Relaxed structures: Si5C3Ge2

Biaxial strain was applied to Si5C3Ge2 in the (001) plane. Positive strain is tensile. Indices refer to the conventional cell of the ordered crystal (I-4m2). The atoms and the rest of the lattice relaxed, so that the only stress is the imposed one.

Si5C3Ge2 (I-4m2), relaxed in PBE+D3(BJ) (Quantum ESPRESSO):
{"group": "I-4m2", "cell": {"a": 3.314, "c": 25.001}, "sites": [["C", "2a", 0, 0, 0], ["C", "4e", 0, 0, 0.2093], ["Ge", "4e", 0, 0, 0.3957], ["Si", "2d", 0, 0.5, 0.75], ["Si", "4f", 0, 0.5, 0.1689], ["Si", "4f", 0, 0.5, 0.5395]]}

Si5C3Ge2 (I-4m2), -1.6% biaxial strain in the (001) plane, relaxed in PBEsol (VASP):
{"group": "I-4m2", "cell": {"a": 3.26, "c": 25.452}, "sites": [["C", "2a", 0, 0, 0], ["C", "4e", 0, 0, 0.2091], ["Ge", "4e", 0, 0, 0.3958], ["Si", "2d", 0, 0.5, 0.75], ["Si", "4f", 0, 0.5, 0.1691], ["Si", "4f", 0, 0.5, 0.5392]]}

Si5C3Ge2 (I-4m2), -0.8% biaxial strain in the (001) plane, relaxed in PBEsol (VASP):
{"group": "I-4m2", "cell": {"a": 3.287, "c": 25.284}, "sites": [["C", "2a", 0, 0, 0], ["C", "4e", 0, 0, 0.2092], ["Ge", "4e", 0, 0, 0.3958], ["Si", "2d", 0, 0.5, 0.75], ["Si", "4f", 0, 0.5, 0.169], ["Si", "4f", 0, 0.5, 0.5393]]}

Si5C3Ge2 (I-4m2), +0.8% biaxial strain in the (001) plane, relaxed in PBEsol (VASP):
{"group": "I-4m2", "cell": {"a": 3.34, "c": 24.921}, "sites": [["C", "2a", 0, 0, 0], ["C", "4e", 0, 0, 0.2094], ["Ge", "4e", 0, 0, 0.3956], ["Si", "2d", 0, 0.5, 0.75], ["Si", "4f", 0, 0.5, 0.1688], ["Si", "4f", 0, 0.5, 0.5396]]}

Si5C3Ge2 (I-4m2), +1.6% biaxial strain in the (001) plane, relaxed in PBEsol (VASP):
{"group": "I-4m2", "cell": {"a": 3.366, "c": 24.7}, "sites": [["C", "2a", 0, 0, 0], ["C", "4e", 0, 0, 0.2095], ["Ge", "4e", 0, 0, 0.3955], ["Si", "2d", 0, 0.5, 0.75], ["Si", "4f", 0, 0.5, 0.1686], ["Si", "4f", 0, 0.5, 0.5401]]}

Si5C3Ge2 (I-4m2), +1.6% biaxial strain in the (001) plane, relaxed in PBE+D3(BJ) (Quantum ESPRESSO):
{"group": "I-4m2", "cell": {"a": 3.367, "c": 24.61}, "sites": [["C", "2a", 0, 0, 0], ["C", "4e", 0, 0, 0.2095], ["Ge", "4e", 0, 0, 0.3955], ["Si", "2d", 0, 0.5, 0.75], ["Si", "4f", 0, 0.5, 0.1685], ["Si", "4f", 0, 0.5, 0.5402]]}

Si5C3Ge2 (I-4m2), +1.6% biaxial strain in the (001) plane, other dimensions held, relaxed in PBEsol (VASP):
{"group": "I-4m2", "cell": {"a": 3.366, "c": 25.106}, "sites": [["C", "2a", 0, 0, 0], ["C", "4e", 0, 0, 0.2094], ["Ge", "4e", 0, 0, 0.3956], ["Si", "2d", 0, 0.5, 0.75], ["Si", "4f", 0, 0.5, 0.1687], ["Si", "4f", 0, 0.5, 0.5398]]}
